Relaxed structures: ZnGa2Se4

Biaxial strain was applied to ZnGa2Se4 in the (001) plane. Positive strain is tensile. Indices refer to the conventional cell of the ordered crystal (Ama2). On the tetragonal axes of the simpler crystal in which Zn and Ga aren't told apart, (001) is of the type {001}. The atoms and the rest of the lattice relaxed, so that the only stress is the imposed one.

ZnGa2Se4 (Ama2), relaxed in PBEsol (Quantum ESPRESSO):
{"group": "Ama2", "cell": {"a": 7.781, "b": 7.77, "c": 10.894}, "sites": [["Ga", "4a", 0, 0, 0.9937], ["Ga", "4b", 0.25, 0.2361, 0.7496], ["Se", "4b", 0.25, 0.0116, 0.1331], ["Se", "4b", 0.25, 0.4772, 0.1353], ["Se", "8c", 0.0158, 0.2474, 0.3659], ["Zn", "4a", 0, 0, 0.5065]]}

ZnGa2Se4 (Ama2), -1% biaxial strain in the (001) plane, relaxed in PBEsol (Quantum ESPRESSO):
{"group": "Ama2", "cell": {"a": 7.703, "b": 7.692, "c": 11.004}, "sites": [["Ga", "4a", 0, 0, 0.9939], ["Ga", "4b", 0.25, 0.235, 0.7496], ["Se", "4b", 0.25, 0.0125, 0.1332], ["Se", "4b", 0.25, 0.4746, 0.1353], ["Se", "8c", 0.0175, 0.2473, 0.3659], ["Zn", "4a", 0, 0, 0.5062]]}

ZnGa2Se4 (Ama2), -0.5% biaxial strain in the (001) plane, relaxed in PBEsol (Quantum ESPRESSO):
{"group": "Ama2", "cell": {"a": 7.742, "b": 7.731, "c": 10.947}, "sites": [["Ga", "4a", 0, 0, 0.9937], ["Ga", "4b", 0.25, 0.2356, 0.7496], ["Se", "4b", 0.25, 0.0121, 0.1331], ["Se", "4b", 0.25, 0.4759, 0.1353], ["Se", "8c", 0.0166, 0.2473, 0.3659], ["Zn", "4a", 0, 0, 0.5064]]}

ZnGa2Se4 (Ama2), +0.5% biaxial strain in the (001) plane, relaxed in PBEsol (Quantum ESPRESSO):
{"group": "Ama2", "cell": {"a": 7.82, "b": 7.809, "c": 10.845}, "sites": [["Ga", "4a", 0, 0, 0.9936], ["Ga", "4b", 0.25, 0.2363, 0.7496], ["Se", "4b", 0.25, 0.0109, 0.1331], ["Se", "4b", 0.25, 0.4782, 0.1351], ["Se", "8c", 0.015, 0.2476, 0.366], ["Zn", "4a", 0, 0, 0.5066]]}

ZnGa2Se4 (Ama2), +1% biaxial strain in the (001) plane, relaxed in PBEsol (Quantum ESPRESSO):
{"group": "Ama2", "cell": {"a": 7.859, "b": 7.847, "c": 10.798}, "sites": [["Ga", "4a", 0, 0, 0.9935], ["Ga", "4b", 0.25, 0.2365, 0.7496], ["Se", "4b", 0.25, 0.0101, 0.1331], ["Se", "4b", 0.25, 0.4792, 0.135], ["Se", "8c", 0.0141, 0.2477, 0.366], ["Zn", "4a", 0, 0, 0.5067]]}

ZnGa2Se4 (Ama2), +1% biaxial strain in the (001) plane, other dimensions held, relaxed in PBEsol (Quantum ESPRESSO):
{"group": "Ama2", "cell": {"a": 7.859, "b": 7.847, "c": 10.896}, "sites": [["Ga", "4a", 0, 0, 0.9935], ["Ga", "4b", 0.25, 0.2361, 0.7496], ["Se", "4b", 0.25, 0.0092, 0.1324], ["Se", "4b", 0.25, 0.4797, 0.1345], ["Se", "8c", 0.0134, 0.2478, 0.3666], ["Zn", "4a", 0, 0, 0.5067]]}
